Relaxed structures: CdSiP2

In CdSiP2, one Si atom in 8 was replaced by Ga, Ge or Sb. All runs used one cell of 32 atoms, in which the atoms and the lattice relaxed.

CdSiP2 (I-42d), relaxed in r2SCAN-L (VASP):
{"group": "I-42d", "cell": {"a": 5.716, "c": 10.427}, "sites": [["Cd", "4a", 0, 0, 0], ["P", "8d", 0.2015, 0.25, 0.625], ["Si", "4b", 0, 0, 0.5]]}

Ga substituting for Si in CdSiP2 (I-42d), 1 in 8, relaxed in r2SCAN (our DFT code):
{"group": "I-4", "cell": {"a": 8.071, "c": 21.048}, "sites": [["Cd", "4e", 0, 0, 0.2539], ["Cd", "4f", 0, 0.5, 0.5016], ["Cd", "8g", 0.2483, 0.7494, 0.8745], ["Ga", "2b", 0, 0, 0.5], ["P", "8g", 0.0216, 0.2689, 0.8101], ["P", "8g", 0.0223, 0.773, 0.0625], ["P", "8g", 0.0243, 0.7661, 0.5654], ["P", "8g", 0.0245, 0.2754, 0.3135], ["Si", "2a", 0, 0, 0], ["Si", "2c", 0, 0.5, 0.25], ["Si", "2d", 0, 0.5, 0.75], ["Si", "8g", 0.2451, 0.2495, 0.8745]]}

Ga substituting for Si in CdSiP2 (I-42d), 1 in 8, relaxed in PBEsol (our DFT code):
{"group": "I-4", "cell": {"a": 7.999, "c": 21.078}, "sites": [["Cd", "4e", 0, 0, 0.2541], ["Cd", "4f", 0, 0.5, 0.5015], ["Cd", "8g", 0.2476, 0.7499, 0.8744], ["Ga", "2b", 0, 0, 0.5], ["P", "8g", 0.0202, 0.2669, 0.81], ["P", "8g", 0.0206, 0.771, 0.0624], ["P", "8g", 0.022, 0.7648, 0.5653], ["P", "8g", 0.0224, 0.2739, 0.3137], ["Si", "2a", 0, 0, 0], ["Si", "2c", 0, 0.5, 0.25], ["Si", "2d", 0, 0.5, 0.75], ["Si", "8g", 0.2453, 0.2495, 0.8746]]}

Ga substituting for Si in CdSiP2 (I-42d), 1 in 8, relaxed in r2SCAN+D3(BJ) (our DFT code):
{"group": "I-4", "cell": {"a": 8.032, "c": 20.929}, "sites": [["Cd", "4e", 0, 0, 0.254], ["Cd", "4f", 0, 0.5, 0.5014], ["Cd", "8g", 0.2482, 0.7495, 0.8744], ["Ga", "2b", 0, 0, 0.5], ["P", "8g", 0.0215, 0.2685, 0.81], ["P", "8g", 0.0219, 0.7728, 0.0625], ["P", "8g", 0.0238, 0.7659, 0.5653], ["P", "8g", 0.0244, 0.2753, 0.3136], ["Si", "2a", 0, 0, 0], ["Si", "2c", 0, 0.5, 0.25], ["Si", "2d", 0, 0.5, 0.75], ["Si", "8g", 0.2451, 0.2494, 0.8746]]}

Ga substituting for Si in CdSiP2 (I-42d), 1 in 8, relaxed in r2SCAN-L (VASP):
{"group": "I-4", "cell": {"a": 8.099, "c": 20.965}, "sites": [["Cd", "4e", 0, 0, 0.2542], ["Cd", "4f", 0, 0.5, 0.5017], ["Cd", "8g", 0.2483, 0.7493, 0.8745], ["Ga", "2b", 0, 0, 0.5], ["P", "8g", 0.0227, 0.2698, 0.8099], ["P", "8g", 0.0234, 0.7742, 0.0625], ["P", "8g", 0.0258, 0.7669, 0.5656], ["P", "8g", 0.0259, 0.2768, 0.3136], ["Si", "2a", 0, 0, 0], ["Si", "2c", 0, 0.5, 0.25], ["Si", "2d", 0, 0.5, 0.75], ["Si", "8g", 0.2448, 0.2492, 0.8744]]}

Ge substituting for Si in CdSiP2 (I-42d), 1 in 8, relaxed in r2SCAN (our DFT code):
{"group": "I-4", "cell": {"a": 8.069, "c": 21.027}, "sites": [["Cd", "4e", 0, 0, 0.2514], ["Cd", "4f", 0, 0.5, 0.0003], ["Cd", "8g", 0.2479, 0.2494, 0.1259], ["Ge", "2b", 0, 0, 0.5], ["P", "8g", 0.0223, 0.7671, 0.5648], ["P", "8g", 0.0228, 0.2718, 0.8115], ["P", "8g", 0.0234, 0.7733, 0.0625], ["P", "8g", 0.0239, 0.2741, 0.3127], ["Si", "2a", 0, 0, 0], ["Si", "2c", 0, 0.5, 0.25], ["Si", "2d", 0, 0.5, 0.75], ["Si", "8g", 0.2482, 0.249, 0.8744]]}

Ge substituting for Si in CdSiP2 (I-42d), 1 in 8, relaxed in PBEsol (our DFT code):
{"group": "I-4", "cell": {"a": 8.0, "c": 21.054}, "sites": [["Cd", "4e", 0, 0, 0.2515], ["Cd", "4f", 0, 0.5, 0.0003], ["Cd", "8g", 0.2477, 0.2493, 0.126], ["Ge", "2b", 0, 0, 0.5], ["P", "8g", 0.0203, 0.7652, 0.5648], ["P", "8g", 0.0211, 0.27, 0.8115], ["P", "8g", 0.0217, 0.7716, 0.0625], ["P", "8g", 0.0222, 0.2724, 0.3127], ["Si", "2a", 0, 0, 0], ["Si", "2c", 0, 0.5, 0.25], ["Si", "2d", 0, 0.5, 0.75], ["Si", "8g", 0.2482, 0.249, 0.8744]]}

Ge substituting for Si in CdSiP2 (I-42d), 1 in 8, relaxed in r2SCAN+D3(BJ) (our DFT code):
{"group": "I-4", "cell": {"a": 8.031, "c": 20.91}, "sites": [["Cd", "4e", 0, 0, 0.2514], ["Cd", "4f", 0, 0.5, 0.0003], ["Cd", "8g", 0.2478, 0.2494, 0.1259], ["Ge", "2b", 0, 0, 0.5], ["P", "8g", 0.0219, 0.7669, 0.5648], ["P", "8g", 0.0226, 0.2716, 0.8115], ["P", "8g", 0.0232, 0.7731, 0.0625], ["P", "8g", 0.0237, 0.2739, 0.3127], ["Si", "2a", 0, 0, 0], ["Si", "2c", 0, 0.5, 0.25], ["Si", "2d", 0, 0.5, 0.75], ["Si", "8g", 0.2482, 0.2491, 0.8744]]}

Ge substituting for Si in CdSiP2 (I-42d), 1 in 8, relaxed in r2SCAN-L (VASP):
{"group": "I-4", "cell": {"a": 8.098, "c": 20.949}, "sites": [["Cd", "4e", 0, 0, 0.2518], ["Cd", "4f", 0, 0.5, 0.0004], ["Cd", "8g", 0.2473, 0.2493, 0.1261], ["Ge", "2b", 0, 0, 0.5], ["P", "8g", 0.0232, 0.7675, 0.5651], ["P", "8g", 0.0238, 0.2727, 0.8113], ["P", "8g", 0.0247, 0.7745, 0.0625], ["P", "8g", 0.0251, 0.2754, 0.3127], ["Si", "2a", 0, 0, 0], ["Si", "2c", 0, 0.5, 0.25], ["Si", "2d", 0, 0.5, 0.75], ["Si", "8g", 0.2479, 0.2489, 0.8743]]}

Sb substituting for Si in CdSiP2 (I-42d), 1 in 8, relaxed in r2SCAN (our DFT code):
{"group": "I-4", "cell": {"a": 8.105, "c": 21.333}, "sites": [["Cd", "4e", 0, 0, 0.2576], ["Cd", "4f", 0, 0.5, 0.0028], ["Cd", "8g", 0.2432, 0.247, 0.1283], ["P", "8g", 0.0199, 0.2656, 0.8074], ["P", "8g", 0.0236, 0.7455, 0.5715], ["P", "8g", 0.0238, 0.7751, 0.0629], ["P", "8g", 0.0265, 0.278, 0.314], ["Sb", "2b", 0, 0, 0.5], ["Si", "2a", 0, 0, 0], ["Si", "2c", 0, 0.5, 0.25], ["Si", "2d", 0, 0.5, 0.75], ["Si", "8g", 0.2397, 0.2448, 0.8718]]}

Sb substituting for Si in CdSiP2 (I-42d), 1 in 8, relaxed in PBEsol (our DFT code):
{"group": "I-4", "cell": {"a": 8.035, "c": 21.33}, "sites": [["Cd", "4e", 0, 0, 0.2577], ["Cd", "4f", 0, 0.5, 0.0031], ["Cd", "8g", 0.243, 0.2468, 0.1282], ["P", "8g", 0.0184, 0.2638, 0.8074], ["P", "8g", 0.0214, 0.7436, 0.5713], ["P", "8g", 0.0223, 0.7735, 0.0629], ["P", "8g", 0.0245, 0.2765, 0.3141], ["Sb", "2b", 0, 0, 0.5], ["Si", "2a", 0, 0, 0], ["Si", "2c", 0, 0.5, 0.25], ["Si", "2d", 0, 0.5, 0.75], ["Si", "8g", 0.2399, 0.245, 0.8719]]}

Sb substituting for Si in CdSiP2 (I-42d), 1 in 8, relaxed in r2SCAN+D3(BJ) (our DFT code):
{"group": "I-4", "cell": {"a": 8.065, "c": 21.209}, "sites": [["Cd", "4e", 0, 0, 0.2579], ["Cd", "4f", 0, 0.5, 0.0031], ["Cd", "8g", 0.2431, 0.2469, 0.1283], ["P", "8g", 0.0196, 0.2652, 0.8073], ["P", "8g", 0.0232, 0.745, 0.5714], ["P", "8g", 0.0237, 0.775, 0.0629], ["P", "8g", 0.0263, 0.278, 0.3141], ["Sb", "2b", 0, 0, 0.5], ["Si", "2a", 0, 0, 0], ["Si", "2c", 0, 0.5, 0.25], ["Si", "2d", 0, 0.5, 0.75], ["Si", "8g", 0.2396, 0.2449, 0.8718]]}

Sb substituting for Si in CdSiP2 (I-42d), 1 in 8, relaxed in r2SCAN-L (VASP):
{"group": "I-4", "cell": {"a": 8.13, "c": 21.265}, "sites": [["Cd", "4e", 0, 0, 0.258], ["Cd", "4f", 0, 0.5, 0.0028], ["Cd", "8g", 0.243, 0.2475, 0.1284], ["P", "8g", 0.0204, 0.2664, 0.8072], ["P", "8g", 0.0248, 0.7461, 0.5718], ["P", "8g", 0.0249, 0.7762, 0.0629], ["P", "8g", 0.0281, 0.2794, 0.314], ["Sb", "2b", 0, 0, 0.5], ["Si", "2a", 0, 0, 0], ["Si", "2c", 0, 0.5, 0.25], ["Si", "2d", 0, 0.5, 0.75], ["Si", "8g", 0.239, 0.2445, 0.8716]]}
